Relaxed structures: Hf2Zr3N5

In Hf2Zr3N5, every Zr atom was replaced by Ti, Nb or Ta. Each began in the structure of Hf2Zr3N5, and the atoms and the lattice relaxed within its symmetry.

Hf2Ti3N5 (R-3m), relaxed in PBEsol (VASP):
{"group": "R-3m", "cell": {"a": 3.072, "c": 37.316}, "sites": [["Hf", "6c", 0, 0, 0.0994], ["N", "3a", 0, 0, 0], ["N", "6c", 0, 0, 0.1991], ["N", "6c", 0, 0, 0.3976], ["Ti", "3b", 0, 0, 0.5], ["Ti", "6c", 0, 0, 0.3022]]}

Hf2Nb3N5 (R-3m), held on the lattice of Hf2Zr3N5, relaxed in PBEsol (VASP):
{"group": "R-3m", "cell": {"a": 3.197, "c": 39.381}, "sites": [["Hf", "6c", 0, 0, 0.0995], ["N", "3a", 0, 0, 0], ["N", "6c", 0, 0, 0.2012], ["N", "6c", 0, 0, 0.4], ["Nb", "3b", 0, 0, 0.5], ["Nb", "6c", 0, 0, 0.3006]]}
